Relaxed structures: LaRh2B2C

In LaRh2B2C, one La atom in 5 was replaced by Ba, Ce or Lu. All runs used one cell of 30 atoms, in which the atoms and the lattice relaxed.

LaRh2B2C (I4/mmm), relaxed in PBEsol (VASP):
{"group": "I4/mmm", "cell": {"a": 3.851, "c": 10.263}, "sites": [["B", "4e", 0, 0, 0.3535], ["C", "2b", 0, 0, 0.5], ["La", "2a", 0, 0, 0], ["Rh", "4d", 0, 0.5, 0.25]]}

LaRh2B2C (I4/mmm), relaxed in SCAN (VASP):
{"group": "I4/mmm", "cell": {"a": 3.871, "c": 10.264}, "sites": [["B", "4e", 0, 0, 0.3542], ["C", "2b", 0, 0, 0.5], ["La", "2a", 0, 0, 0], ["Rh", "4d", 0, 0.5, 0.25]]}

LaRh2B2C (I4/mmm), relaxed in PBE (CP2K):
{"group": "I4/mmm", "cell": {"a": 3.913, "c": 10.326}, "sites": [["B", "4e", 0, 0, 0.3543], ["C", "2b", 0, 0, 0.5], ["La", "2a", 0, 0, 0], ["Rh", "4d", 0, 0.5, 0.25]]}

Ba substituting for La in LaRh2B2C (I4/mmm), 1 in 5, relaxed in PBEsol (VASP):
{"group": "I4/m", "cell": {"a": 8.635, "c": 10.315}, "sites": [["B", "4e", 0, 0, 0.354], ["B", "16i", 0.1021, 0.6957, 0.1456], ["Ba", "2a", 0, 0, 0], ["C", "2b", 0, 0, 0.5], ["C", "8h", 0.1027, 0.6891, 0], ["La", "8h", 0.1044, 0.7011, 0.5], ["Rh", "4d", 0, 0.5, 0.25], ["Rh", "16i", 0.0999, 0.2008, 0.2497]]}

Ce substituting for La in LaRh2B2C (I4/mmm), 1 in 5, relaxed in PBEsol (VASP):
{"group": "I4/m", "cell": {"a": 8.583, "c": 10.252}, "sites": [["B", "4e", 0, 0, 0.3536], ["B", "16i", 0.0992, 0.702, 0.1468], ["C", "2b", 0, 0, 0.5], ["C", "8h", 0.0977, 0.7092, 0], ["Ce", "2a", 0, 0, 0], ["La", "8h", 0.0976, 0.6993, 0.5], ["Rh", "4d", 0, 0.5, 0.25], ["Rh", "16i", 0.1, 0.1997, 0.25]]}

Lu substituting for La in LaRh2B2C (I4/mmm), 1 in 5, relaxed in PBEsol (VASP):
{"group": "I4/m", "cell": {"a": 8.546, "c": 10.271}, "sites": [["B", "4e", 0, 0, 0.3541], ["B", "16i", 0.1004, 0.702, 0.1463], ["C", "2b", 0, 0, 0.5], ["C", "8h", 0.0962, 0.713, 0], ["La", "8h", 0.0988, 0.6992, 0.5], ["Lu", "2a", 0, 0, 0], ["Rh", "4d", 0, 0.5, 0.25], ["Rh", "16i", 0.0996, 0.1993, 0.2493]]}

Lu substituting for La in LaRh2B2C (I4/mmm), 1 in 5, relaxed in SCAN (VASP):
{"group": "I4/m", "cell": {"a": 8.582, "c": 10.272}, "sites": [["B", "4e", 0, 0, 0.3549], ["B", "16i", 0.1004, 0.7027, 0.1456], ["C", "2b", 0, 0, 0.5], ["C", "8h", 0.0962, 0.7135, 0], ["La", "8h", 0.099, 0.6992, 0.5], ["Lu", "2a", 0, 0, 0], ["Rh", "4d", 0, 0.5, 0.25], ["Rh", "16i", 0.0995, 0.1992, 0.2493]]}

Lu substituting for La in LaRh2B2C (I4/mmm), 1 in 5, relaxed in PBE (CP2K):
{"group": "I4/m", "cell": {"a": 8.679, "c": 10.332}, "sites": [["B", "4e", 0, 0, 0.3549], ["B", "16i", 0.1002, 0.7023, 0.1455], ["C", "2b", 0, 0, 0.5], ["C", "8h", 0.0964, 0.7125, 0], ["La", "8h", 0.0994, 0.6992, 0.5], ["Lu", "2a", 0, 0, 0], ["Rh", "4d", 0, 0.5, 0.25], ["Rh", "16i", 0.0996, 0.1991, 0.249]]}
